Relaxed structures: WVS4

One point defect at a time was put into WVS4: S vacancy (next to 3 W); S vacancy (next to 3 V). The perfect cell has 24 atoms. Its lattice was held, and the atoms relaxed.

A neutral S vacancy (next to 3 V) in WVS4 (P-6m2), 24-atom cell, spin-polarized, relaxed in PBE+D3(BJ) (GPAW):
{"group": "P3m1", "cell": {"a": 6.298, "c": 11.848}, "sites": [["S", "1a", 0, 0, 0.0818], ["S", "1b", "1/3", "2/3", 0.3681], ["S", "1b", "1/3", "2/3", 0.6338], ["S", "3d", 0.0038, 0.5019, 0.874], ["S", "3d", 0.3325, 0.1663, 0.3679], ["S", "3d", 0.3334, 0.1667, 0.6341], ["S", "3d", 0.5001, 0.0001, 0.1325], ["V", "1b", "1/3", "2/3", 0.0035], ["V", "3d", 0.3725, 0.1863, 0.0029], ["W", "1a", 0, 0, 0.5013], ["W", "3d", 0.5, 0, 0.5009]]}
